Crystal record: SrHN (Cmcm)

The starting structure is a calculated one from the Open Quantum Materials Database.

Structure relaxed by PBEsol in the program Quantum ESPRESSO. Also run on that structure: the hybrid HSE06 (VASP). Relaxed separately: the machine-learned potential PET-MAD-S 1.6 and r2SCAN (GPAW).

Computing times, on virtual CPUs of a shared Intel Xeon server
Method | k-points | One run
PBEsol (Quantum ESPRESSO) | 6×6×5 | 54 s on 1 CPU
r2SCAN (GPAW) | 6×6×5 | not given
CAM-B3LYP (VASP) | 4×4×3 | not given
HSE06 (VASP) | 4×4×3 | not given
PET-MAD-S 1.6 | n/a | under 1 s on 1 CPU
One run is the wall time to compute the 6-atom cell from scratch, at fixed geometry with those k-points, plus any analysis of its bands, orbitals and charges, which differs between methods.

Band gap (eV): PBEsol gives 1.18, HSE06 gives 2.44, r2SCAN gives 1.67
Formation energy (eV/atom): PBEsol gives −0.790, PET-MAD-S 1.6 gives −0.825, r2SCAN gives −0.809
Volume per atom (Å³): PBEsol gives 14.63, PET-MAD-S 1.6 gives 15.03, r2SCAN gives 15.04
Harmonic-mean electron mass (m_e): PBEsol gives 0.301, r2SCAN gives 0.334
Harmonic-mean hole mass (m_e): PBEsol gives 0.52, r2SCAN gives 0.61
Highest TO phonon at Γ (cm⁻¹): PBEsol gives 3207, PET-MAD-S 1.6 gives 3222

In PBEsol the gap is direct; the valence edge is mainly N p; the conduction edge is mainly Sr s and N s. CAM-B3LYP typically makes a semiconductor's gap 2.5 eV too wide. The hybrid CAM-B3LYP in the program VASP disagrees on the band gap, giving 5.40 eV.

At 0 K, PBEsol finds it unstable against strain.

The crystal is orthorhombic, Cmcm (No. 63), with a = 5.150 Å, b = 6.290 Å, c = 5.420 Å. Its sites are H 4c (0, 0.362, 1/4); N 4c (0, 0.195, 1/4); Sr 4c (0, 0.188, 3/4). Sr has 5 N at 2.41 to 2.71 Å.